Relaxed structures: HfZrO4

One point defect at a time was put into HfZrO4: Hf vacancy; Zr-on-Hf antisite; Zr interstitial. The perfect cell has 24 atoms. Its lattice was held, and the atoms relaxed.

A neutral Zr-on-Hf antisite in HfZrO4 (P-4m2), 24-atom cell, relaxed in PBEsol (GPAW):
{"group": "I-4m2", "cell": {"a": 7.147, "c": 10.306}, "sites": [["Hf", "2d", 0, 0.5, 0.75], ["Hf", "4e", 0, 0, 0.2497], ["O", "8i", 0, 0.2474, 0.1017], ["O", "8i", 0, 0.2487, 0.6019], ["O", "8i", 0, 0.2509, 0.8515], ["O", "8i", 0, 0.2509, 0.3515], ["Zr", "2c", 0, 0.5, 0.25], ["Zr", "8g", 0.2499, 0.2499, 0]]}

A neutral Zr interstitial in HfZrO4 (P-4m2), 24-atom cell, relaxed in PBEsol (GPAW):
{"group": "I-4m2", "cell": {"a": 7.147, "c": 10.306}, "sites": [["Hf", "2c", 0, 0.5, 0.25], ["Hf", "2d", 0, 0.5, 0.75], ["Hf", "4e", 0, 0, 0.238], ["O", "8i", 0, 0.2459, 0.3687], ["O", "8i", 0, 0.2475, 0.8692], ["O", "8i", 0, 0.2545, 0.1221], ["O", "8i", 0, 0.2561, 0.6199], ["Zr", "2b", 0, 0, 0.5], ["Zr", "8g", 0.2371, 0.2371, 0]]}
